Relaxed structures: CaVGe3

Films of CaVGe3 with (10-10) faces were cut to different thicknesses. Each has the bulk's composition, and bare surfaces. Indices refer to the conventional cell of the ordered crystal (P63/mmc). The in-plane lattice was held at the bulk's, and all atoms relaxed.

CaVGe3 (P63/mmc), relaxed in PBEsol:
{"group": "P6_3/mmc", "cell": {"a": 6.136, "c": 5.588}, "sites": [["Ca", "2d", "1/3", "2/3", 0.75], ["Ge", "6h", 0.1945, 0.3891, 0.25], ["V", "2a", 0, 0, 0]]}

CaVGe3 (P63/mmc), relaxed in r2SCAN+D3(BJ)-ATM:
{"group": "P6_3/mmc", "cell": {"a": 6.128, "c": 5.65}, "sites": [["Ca", "2d", "1/3", "2/3", 0.75], ["Ge", "6h", 0.1952, 0.3904, 0.25], ["V", "2a", 0, 0, 0]]}

The (10-10) surface of CaVGe3 (P63/mmc), 5.3 Å film, relaxed in r2SCAN:
10
Lattice="6.1513 0 0 0 5.6819 0 0 0 17.1376" pbc="T T F"
Ge 3.076 4.261 6.447
Ca 0 4.261 6.881
Ge 1.304 1.42 7.437
Ge 4.847 1.42 7.437
V 3.076 0 8.569
V 3.076 2.841 8.569
Ge 1.304 4.261 9.7
Ge 4.847 4.261 9.7
Ca 0 1.42 10.257
Ge 3.076 1.42 10.691

The (10-10) surface of CaVGe3 (P63/mmc), 5.3 Å film, relaxed in PBEsol:
10
Lattice="6.1357 0 0 0 5.5881 0 0 0 17.1376" pbc="T T F"
Ge 3.068 4.191 6.439
Ca 0 4.191 6.928
Ge 1.327 1.397 7.416
Ge 4.809 1.397 7.416
V 3.068 0 8.569
V 3.068 2.794 8.569
Ge 1.327 4.191 9.722
Ge 4.809 4.191 9.722
Ca 0 1.397 10.209
Ge 3.068 1.397 10.699

The (10-10) surface of CaVGe3 (P63/mmc), 10.6 Å film, relaxed in r2SCAN:
20
Lattice="6.1513 0 0 0 5.6819 0 0 0 22.4525" pbc="T T F"
Ge 3.076 4.261 6.432
Ca 0 4.261 6.916
Ge 1.258 1.42 7.487
Ge 4.893 1.42 7.487
V 3.076 2.846 8.518
V 3.076 5.677 8.518
Ge 1.272 4.261 9.624
Ge 4.879 4.261 9.624
Ca 0 1.42 10.37
Ge 3.076 1.42 10.608
Ge 0 4.261 11.845
Ca 3.076 4.261 12.082
Ge 1.804 1.42 12.828
Ge 4.348 1.42 12.828
V 0 0.005 13.935
V 0 2.836 13.935
Ge 1.817 4.261 14.966
Ge 4.334 4.261 14.966
Ca 3.076 1.42 15.536
Ge 0 1.42 16.021

The (10-10) surface of CaVGe3 (P63/mmc), 10.6 Å film, relaxed in PBEsol:
20
Lattice="6.1357 0 0 0 5.5881 0 0 0 22.4525" pbc="T T F"
Ge 3.068 4.191 6.432
Ca 0 4.191 6.964
Ge 1.279 1.397 7.486
Ge 4.857 1.397 7.486
V 3.068 2.801 8.528
V 3.068 5.581 8.528
Ge 1.276 4.191 9.629
Ge 4.859 4.191 9.629
Ca 0 1.397 10.374
Ge 3.068 1.397 10.599
Ge 0 4.191 11.853
Ca 3.068 4.191 12.078
Ge 1.791 1.397 12.823
Ge 4.344 1.397 12.823
V 0 0.007 13.925
V 0 2.787 13.925
Ge 1.789 4.191 14.966
Ge 4.347 4.191 14.966
Ca 3.068 1.397 15.488
Ge 0 1.397 16.02

The (10-10) surface of CaVGe3 (P63/mmc), 15.9 Å film, relaxed in r2SCAN:
30
Lattice="6.1513 0 0 0 5.6819 0 0 0 27.7675" pbc="T T F"
Ge 3.076 4.261 6.424
Ca 0 4.261 6.903
Ge 1.269 1.42 7.463
Ge 4.883 1.42 7.463
V 3.076 0.011 8.517
V 3.076 2.83 8.517
Ge 1.281 4.261 9.602
Ge 4.87 4.261 9.602
Ca 0 1.42 10.364
Ge 3.076 1.42 10.611
Ge 0 4.261 11.81
Ca 3.076 4.261 12.104
Ge 1.813 1.42 12.844
Ge 4.339 1.42 12.844
V 0 0 13.884
V 0 2.841 13.884
Ge 1.813 4.261 14.923
Ge 4.339 4.261 14.923
Ca 3.076 1.42 15.663
Ge 0 1.42 15.958
Ge 3.076 4.261 17.156
Ca 0 4.261 17.403
Ge 1.281 1.42 18.165
Ge 4.87 1.42 18.165
V 3.076 2.852 19.251
V 3.076 5.671 19.251
Ge 1.269 4.261 20.305
Ge 4.883 4.261 20.305
Ca 0 1.42 20.864
Ge 3.076 1.42 21.343

The (10-10) surface of CaVGe3 (P63/mmc), 15.9 Å film, relaxed in PBEsol:
30
Lattice="6.1357 0 0 0 5.5881 0 0 0 27.7675" pbc="T T F"
Ge 3.068 4.191 6.43
Ca 0 4.191 6.959
Ge 1.283 1.397 7.473
Ge 4.852 1.397 7.473
V 3.068 0.007 8.53
V 3.068 2.787 8.53
Ge 1.287 4.191 9.619
Ge 4.849 4.191 9.619
Ca 0 1.397 10.379
Ge 3.068 1.397 10.612
Ge 0 4.191 11.822
Ca 3.068 4.191 12.113
Ge 1.804 1.397 12.852
Ge 4.332 1.397 12.852
V 0 0 13.884
V 0 2.794 13.884
Ge 1.804 4.191 14.915
Ge 4.332 4.191 14.915
Ca 3.068 1.397 15.655
Ge 0 1.397 15.946
Ge 3.068 4.191 17.156
Ca 0 4.191 17.389
Ge 1.287 1.397 18.149
Ge 4.849 1.397 18.149
V 3.068 2.802 19.238
V 3.068 5.581 19.238
Ge 1.283 4.191 20.295
Ge 4.852 4.191 20.295
Ca 0 1.397 20.808
Ge 3.068 1.397 21.337

The (10-10) surface of CaVGe3 (P63/mmc), 21.3 Å film, relaxed in r2SCAN:
40
Lattice="6.1513 0 0 0 5.6819 0 0 0 33.0825" pbc="T T F"
Ge 3.076 4.261 6.42
Ca 0 4.261 6.894
Ge 1.267 1.42 7.457
Ge 4.885 1.42 7.457
V 3.076 0.014 8.51
V 3.076 2.827 8.51
Ge 1.28 4.261 9.595
Ge 4.871 4.261 9.595
Ca 0 1.42 10.354
Ge 3.076 1.42 10.606
Ge 0 4.261 11.8
Ca 3.076 4.261 12.095
Ge 1.808 1.42 12.834
Ge 4.343 1.42 12.834
V 0 0.004 13.874
V 0 2.837 13.874
Ge 1.805 4.261 14.91
Ge 4.347 4.261 14.91
Ca 3.076 1.42 15.66
Ge 0 1.42 15.955
Ge 3.076 4.261 17.127
Ca 0 4.261 17.422
Ge 1.271 1.42 18.172
Ge 4.88 1.42 18.172
V 3.076 2.845 19.208
V 3.076 5.678 19.208
Ge 1.268 4.261 20.249
Ge 4.884 4.261 20.249
Ca 0 1.42 20.988
Ge 3.076 1.42 21.283
Ge 0 4.261 22.477
Ca 3.076 4.261 22.728
Ge 1.796 1.42 23.488
Ge 4.356 1.42 23.488
V 0 2.855 24.572
V 0 5.668 24.572
Ge 1.809 4.261 25.626
Ge 4.342 4.261 25.626
Ca 3.076 1.42 26.188
Ge 0 1.42 26.662

The (10-10) surface of CaVGe3 (P63/mmc), 21.3 Å film, relaxed in PBEsol:
40
Lattice="6.1357 0 0 0 5.5881 0 0 0 33.0825" pbc="T T F"
Ge 3.068 4.191 6.436
Ca 0 4.191 6.958
Ge 1.283 1.397 7.473
Ge 4.852 1.397 7.473
V 3.068 0.011 8.531
V 3.068 2.783 8.531
Ge 1.285 4.191 9.617
Ge 4.851 4.191 9.617
Ca 0 1.397 10.378
Ge 3.068 1.397 10.613
Ge 0 4.191 11.818
Ca 3.068 4.191 12.106
Ge 1.801 1.397 12.849
Ge 4.334 1.397 12.849
V 0 0.004 13.88
V 0 2.79 13.88
Ge 1.795 4.191 14.91
Ge 4.34 4.191 14.91
Ca 3.068 1.397 15.665
Ge 0 1.397 15.952
Ge 3.068 4.191 17.131
Ca 0 4.191 17.417
Ge 1.272 1.397 18.173
Ge 4.863 1.397 18.173
V 3.068 2.798 19.202
V 3.068 5.584 19.202
Ge 1.266 4.191 20.233
Ge 4.869 4.191 20.233
Ca 0 1.397 20.976
Ge 3.068 1.397 21.264
Ge 0 4.191 22.47
Ca 3.068 4.191 22.704
Ge 1.783 1.397 23.465
Ge 4.353 1.397 23.465
V 0 2.805 24.551
V 0 5.577 24.551
Ge 1.784 4.191 25.609
Ge 4.351 4.191 25.609
Ca 3.068 1.397 26.124
Ge 0 1.397 26.647

The (10-10) surface of CaVGe3 (P63/mmc), 21.3 Å film, relaxed in r2SCAN+D3(BJ)-ATM:
40
Lattice="6.1276 0 0 0 5.6506 0 0 0 33.0825" pbc="T T F"
Ge 3.064 4.238 6.445
Ca 0 4.238 6.925
Ge 1.262 1.413 7.48
Ge 4.865 1.413 7.48
V 3.064 0.013 8.538
V 3.064 2.812 8.538
Ge 1.274 4.238 9.622
Ge 4.854 4.238 9.622
Ca 0 1.413 10.374
Ge 3.064 1.413 10.628
Ge 0 4.238 11.816
Ca 3.064 4.238 12.111
Ge 1.802 1.413 12.846
Ge 4.325 1.413 12.846
V 0 0.004 13.884
V 0 2.822 13.884
Ge 1.798 4.238 14.917
Ge 4.33 4.238 14.917
Ca 3.064 1.413 15.661
Ge 0 1.413 15.958
Ge 3.064 4.238 17.124
Ca 0 4.238 17.421
Ge 1.266 1.413 18.165
Ge 4.862 1.413 18.165
V 3.064 2.829 19.199
V 3.064 5.647 19.199
Ge 1.262 4.238 20.237
Ge 4.866 4.238 20.237
Ca 0 1.413 20.971
Ge 3.064 1.413 21.266
Ge 0 4.238 22.455
Ca 3.064 4.238 22.708
Ge 1.79 1.413 23.461
Ge 4.338 1.413 23.461
V 0 2.838 24.544
V 0 5.637 24.544
Ge 1.801 4.238 25.603
Ge 4.326 4.238 25.603
Ca 3.064 1.413 26.157
Ge 0 1.413 26.638
